Relaxed structures: CoSi2

A uniaxial stress strained CoSi2 along [110]. Positive strain is tensile. The atoms and the rest of the lattice relaxed, so that the only stress is the imposed one.

CoSi2 (Fm-3m), -1% uniaxial strain along [110], relaxed in PBEsol (our DFT code):
{"group": "Immm", "cell": {"a": 3.719, "b": 3.759, "c": 5.344}, "sites": [["Co", "2a", 0, 0, 0], ["Si", "4j", 0, 0.5, 0.2483]]}

CoSi2 (Fm-3m), -1% uniaxial strain along [110], relaxed in r2SCAN (our DFT code):
{"group": "Immm", "cell": {"a": 3.721, "b": 3.76, "c": 5.347}, "sites": [["Co", "2a", 0, 0, 0], ["Si", "4j", 0, 0.5, 0.2484]]}

CoSi2 (Fm-3m), -1% uniaxial strain along [110], relaxed in LDA (CP2K):
{"group": "Immm", "cell": {"a": 3.692, "b": 3.732, "c": 5.304}, "sites": [["Co", "2a", 0, 0, 0], ["Si", "4j", 0, 0.5, 0.2484]]}

CoSi2 (Fm-3m), +1% uniaxial strain along [110], relaxed in PBEsol (our DFT code):
{"group": "Immm", "cell": {"a": 3.754, "b": 3.794, "c": 5.284}, "sites": [["Co", "2a", 0, 0, 0], ["Si", "4j", 0, 0.5, 0.2486]]}

CoSi2 (Fm-3m), +1% uniaxial strain along [110], relaxed in r2SCAN (our DFT code):
{"group": "Immm", "cell": {"a": 3.757, "b": 3.796, "c": 5.285}, "sites": [["Co", "2a", 0, 0, 0], ["Si", "4j", 0, 0.5, 0.2486]]}

CoSi2 (Fm-3m), +1% uniaxial strain along [110], relaxed in LDA (CP2K):
{"group": "Immm", "cell": {"a": 3.727, "b": 3.766, "c": 5.245}, "sites": [["Co", "2a", 0, 0, 0], ["Si", "4j", 0, 0.5, 0.2486]]}

CoSi2 (Fm-3m), +2% uniaxial strain along [110], relaxed in PBEsol (our DFT code):
{"group": "Immm", "cell": {"a": 3.752, "b": 3.831, "c": 5.257}, "sites": [["Co", "2a", 0, 0, 0], ["Si", "4j", 0, 0.5, 0.2474]]}

CoSi2 (Fm-3m), +2% uniaxial strain along [110], relaxed in LDA (VASP):
{"group": "Immm", "cell": {"a": 3.734, "b": 3.813, "c": 5.232}, "sites": [["Co", "2a", 0, 0, 0], ["Si", "4j", 0, 0.5, 0.2474]]}

CoSi2 (Fm-3m), +2% uniaxial strain along [110], relaxed in r2SCAN (our DFT code):
{"group": "Immm", "cell": {"a": 3.757, "b": 3.833, "c": 5.257}, "sites": [["Co", "2a", 0, 0, 0], ["Si", "4j", 0, 0.5, 0.2475]]}

CoSi2 (Fm-3m), +2% uniaxial strain along [110], other dimensions held, relaxed in PBEsol (our DFT code):
{"group": "Immm", "cell": {"a": 3.756, "b": 3.831, "c": 5.312}, "sites": [["Co", "2a", 0, 0, 0], ["Si", "4j", 0, 0.5, 0.2474]]}

CoSi2 (Fm-3m), +2% uniaxial strain along [110], other dimensions held, relaxed in r2SCAN (our DFT code):
{"group": "Immm", "cell": {"a": 3.758, "b": 3.833, "c": 5.315}, "sites": [["Co", "2a", 0, 0, 0], ["Si", "4j", 0, 0.5, 0.2473]]}

CoSi2 (Fm-3m), +2% uniaxial strain along [110], other dimensions held, relaxed in LDA (CP2K):
{"group": "Immm", "cell": {"a": 3.729, "b": 3.804, "c": 5.274}, "sites": [["Co", "2a", 0, 0, 0], ["Si", "4j", 0, 0.5, 0.2473]]}
